Crystal record: SnGe3S2TeSe (Cm)

This crystal was built from SnGe3S2Se2 (R3m; itself made from GeSe by substitution) by replacing 50% of the Se by Te in an ordered pattern.

Structure relaxed by PBEsol in the program GPAW. Also run on that structure: the hybrid HSE06 (VASP). Relaxed separately: the machine-learned potential PET-OMat-S.

Computing times, on virtual CPUs of a shared Intel Xeon server
Method | k-points | One run
PBEsol (GPAW) | 6×4×6 | 5.6 min on 8 CPUs
r2SCAN (VASP) | 6×4×6 | not given
HSE06 (VASP) | 4×2×4 | not given
PET-OMat-S | n/a | under 1 s on 1 CPU
One run is the wall time to compute the 16-atom cell from scratch, at fixed geometry with those k-points, plus any analysis of its bands, orbitals and charges, which differs between methods.

Spin-orbit coupling is left out of the properties listed below, though the crystal holds Te. The formation energy's elemental references include the S8 molecule.

The crystal is monoclinic (Cm). Its primitive cell in POSCAR format:
SnGe3S2TeSe
1.0
1.9843 -3.4369 0
5.925 3.4208 -0.0183
-2.0125 1.1293 13.3837
S Ge Se Te Sn
4 6 2 2 2
Direct
0.9456 0.3127 0.8913
0.4442 0.8172 0.8884
0.1808 0.06 0.3616
0.6898 0.5653 0.3796
0.9902 0.9965 0.9804
0.4916 0.4978 0.9831
0.3807 0.1133 0.7614
0.8802 0.6387 0.7603
0.6187 0.8606 0.2374
0.121 0.3877 0.242
0.827 0.9415 0.6539
0.0637 0.6869 0.1275
0.3219 0.4385 0.6438
0.5635 0.1889 0.1269
0.7379 0.238 0.4758
0.2433 0.7565 0.4867

At 0 K, PET-OMat-S finds no imaginary vibration in a supercell of 64 atoms. Its PBEsol energy of mixing from SnGe3S2Se2 and SnGe3S2Te2 in the R3m structure is +7 meV/atom.

Property | PBEsol | HSE06 | PET-OMat-S
Band gap (eV) | 0.09 | 0.31 | n/a
Formation energy (eV/atom) | −0.258 | n/a | −0.222
Volume per atom (Å³) | 22.71 | n/a | 24.92
Bulk modulus (GPa) | n/a | n/a | 32

HLE16 in the program VASP disagrees on the band gap, giving 0.63 eV.